Magnetic moments of MnNi3Ge2 (Pnma)

The starting structure is that of MnPd3Ge2 (Pnma), with Pd replaced by Ni.

VASP relaxed the atoms and the lattice in PBE, with PBE PAW potentials (Mn_pv, Ni_pv, Ge_d), a 520 eV cutoff, Gaussian smearing of 0.1 eV and 4×8×2 k-points along the computed cell's own vectors. The spins are collinear and spin–orbit coupling is left out, so no moment has an orbital part. An atom's moment is the part within a sphere round it, so the atoms' moments needn't add up to the cell's. In a test, such moments on V to Ni lay typically 0.2 to 0.4 μB from measured ordered moments. In a test, a search of spin orders like the one below ended with antiparallel spins for three in four known antiferromagnets, and with parallel ones for seven in eight ferromagnets.

Computing times, on virtual CPUs of a shared Intel Xeon server
Method | k-points | Work | Runs | Total CPU time
PBE (VASP) | 4×8×2 | 1 cell of 24 atoms, relaxed | 8 | 16 h
A total includes any relaxation, mostly from another method's geometry, and further runs for band edges, spin states, other properties or references, whose cells and meshes can differ.

The atoms moved far, or the cell changed much in shape, as it relaxed. So its bonds may not be those of the starting structure. The PBE formation energy is against the pure elements, each relaxed by the same method, and has no fitted corrections. In a test on known compounds, such values lay typically 0.05 eV per atom from measured enthalpies, and over 0.18 in one case of ten. It doesn't show whether the crystal is stable against other compounds.

The crystal is orthorhombic (Pnma). Its 24-atom cell in fractional coordinates:
a, b, c = 6.109, 3.559, 13.989 Å; α, β, γ = 90°, 90°, 90°
Mn 0.5669 0.75 0.2138
Mn 0.0669 0.75 0.2862
Mn 0.4331 0.25 0.7862
Mn 0.9331 0.25 0.7138
Ni 0.0195 0.25 0.4342
Ni 0.5195 0.25 0.0658
Ni 0.9805 0.75 0.5658
Ni 0.4805 0.75 0.9342
Ni 0.8906 0.25 0.1524
Ni 0.3906 0.25 0.3476
Ni 0.1094 0.75 0.8476
Ni 0.6094 0.75 0.6524
Ni 0.6714 0.75 0.4257
Ni 0.1714 0.75 0.0743
Ni 0.3286 0.25 0.5743
Ni 0.8286 0.25 0.9257
Ge 0.7784 0.75 0.0481
Ge 0.2784 0.75 0.4519
Ge 0.2216 0.25 0.9519
Ge 0.7216 0.25 0.5481
Ge 0.7662 0.25 0.3111
Ge 0.2662 0.25 0.1889
Ge 0.2338 0.75 0.6889
Ge 0.7338 0.75 0.8111

Spin moments in μB, in the same order of atoms:
PBE: 3.14 3.14 −3.14 −3.14 0.09 0.09 −0.09 −0.09 0.11 0.11 −0.11 −0.11 0.03 0.03 −0.03 −0.03 −0.02 −0.02 0.02 0.02 −0.10 −0.10 0.10 0.10

Net spin moment of the 24-atom cell: PBE gives 0.00 μB
Formation energy: PBE gives −0.248 eV/atom
Volume: PBE gives 12.67 Å³ per atom

In PBE the state given has antiparallel spins that cancel, and no gap or one of under 0.1 eV. Its spins started with sizes of 4 μB on Mn. The crystal was first relaxed from a start with parallel spins, and two other patterns of signs were then tried at that geometry. The lower lay 6 meV per atom of Mn below the first state, so it was relaxed in its turn and is the one given. The first had parallel spins, with a net moment of 12.75 μB for this cell. So small a difference leaves the true order open. The relaxation kept the symmetry of the atoms and their starting spins. Any distortions of under 0.02 Å were then averaged out.